Relaxed structures: GaIn3Sb4

A uniaxial stress strained GaIn3Sb4 along [010]. Positive strain is tensile. Indices refer to the conventional cell of the ordered crystal (Amm2). On the cubic axes of the simpler crystal in which In and Ga aren't told apart, [010] is of the type <110>. The atoms and the rest of the lattice relaxed, so that the only stress is the imposed one.

GaIn3Sb4 (Amm2), +1.2% uniaxial strain along [010], relaxed in PBEsol (VASP):
{"group": "Amm2", "cell": {"a": 4.539, "b": 9.199, "c": 12.758}, "sites": [["Ga", "2b", 0.5, 0, 0.0001], ["In", "2b", 0.5, 0, 0.5016], ["In", "4d", 0, 0.249, 0.7505], ["Sb", "2a", 0, 0, 0.3744], ["Sb", "2a", 0, 0, 0.8827], ["Sb", "4e", 0.5, 0.2409, 0.12]]}

GaIn3Sb4 (Amm2), +1.2% uniaxial strain along [010], relaxed in r2SCAN (VASP):
{"group": "Amm2", "cell": {"a": 4.563, "b": 9.25, "c": 12.832}, "sites": [["Ga", "2b", 0.5, 0, 0.0007], ["In", "2b", 0.5, 0, 0.5011], ["In", "4d", 0, 0.249, 0.7505], ["Sb", "2a", 0, 0, 0.3741], ["Sb", "2a", 0, 0, 0.883], ["Sb", "4e", 0.5, 0.2412, 0.12]]}

GaIn3Sb4 (Amm2), +2.4% uniaxial strain along [010], relaxed in PBEsol (VASP):
{"group": "Amm2", "cell": {"a": 4.539, "b": 9.308, "c": 12.675}, "sites": [["Ga", "2b", 0.5, 0, 0.0003], ["In", "2b", 0.5, 0, 0.5023], ["In", "4d", 0, 0.2493, 0.751], ["Sb", "2a", 0, 0, 0.3741], ["Sb", "2a", 0, 0, 0.8821], ["Sb", "4e", 0.5, 0.2408, 0.1195]]}

GaIn3Sb4 (Amm2), +2.4% uniaxial strain along [010], relaxed in r2SCAN (VASP):
{"group": "Amm2", "cell": {"a": 4.562, "b": 9.36, "c": 12.751}, "sites": [["Ga", "2b", 0.5, 0, 0.0008], ["In", "2b", 0.5, 0, 0.5018], ["In", "4d", 0, 0.2493, 0.751], ["Sb", "2a", 0, 0, 0.3739], ["Sb", "2a", 0, 0, 0.8824], ["Sb", "4e", 0.5, 0.2411, 0.1196]]}

GaIn3Sb4 (Amm2), +3.6% uniaxial strain along [010], relaxed in PBEsol (VASP):
{"group": "Amm2", "cell": {"a": 4.536, "b": 9.417, "c": 12.59}, "sites": [["Ga", "2b", 0.5, 0, 0.0006], ["In", "2b", 0.5, 0, 0.5031], ["In", "4d", 0, 0.2494, 0.7516], ["Sb", "2a", 0, 0, 0.3736], ["Sb", "2a", 0, 0, 0.8814], ["Sb", "4e", 0.5, 0.2408, 0.119]]}

GaIn3Sb4 (Amm2), +3.6% uniaxial strain along [010], relaxed in r2SCAN (VASP):
{"group": "Amm2", "cell": {"a": 4.563, "b": 9.469, "c": 12.667}, "sites": [["Ga", "2b", 0.5, 0, 0.0009], ["In", "2b", 0.5, 0, 0.5025], ["In", "4d", 0, 0.2495, 0.7515], ["Sb", "2a", 0, 0, 0.3736], ["Sb", "2a", 0, 0, 0.8818], ["Sb", "4e", 0.5, 0.241, 0.1191]]}

GaIn3Sb4 (Amm2), +3.6% uniaxial strain along [010], other dimensions held, relaxed in PBEsol (VASP):
{"group": "Amm2", "cell": {"a": 4.54, "b": 9.417, "c": 12.838}, "sites": [["Ga", "2b", 0.5, 0, 0.0006], ["In", "2b", 0.5, 0, 0.5027], ["In", "4d", 0, 0.2498, 0.7515], ["Sb", "2a", 0, 0, 0.3738], ["Sb", "2a", 0, 0, 0.8815], ["Sb", "4e", 0.5, 0.2409, 0.1193]]}

GaIn3Sb4 (Amm2), +3.6% uniaxial strain along [010], other dimensions held, relaxed in r2SCAN (VASP):
{"group": "Amm2", "cell": {"a": 4.564, "b": 9.469, "c": 12.907}, "sites": [["Ga", "2b", 0.5, 0, 0], ["In", "2b", 0.5, 0, 0.5031], ["In", "4d", 0, 0.2495, 0.2514], ["Sb", "2a", 0, 0, 0.3744], ["Sb", "2a", 0, 0, 0.8811], ["Sb", "4e", 0.5, 0.2405, 0.1193]]}
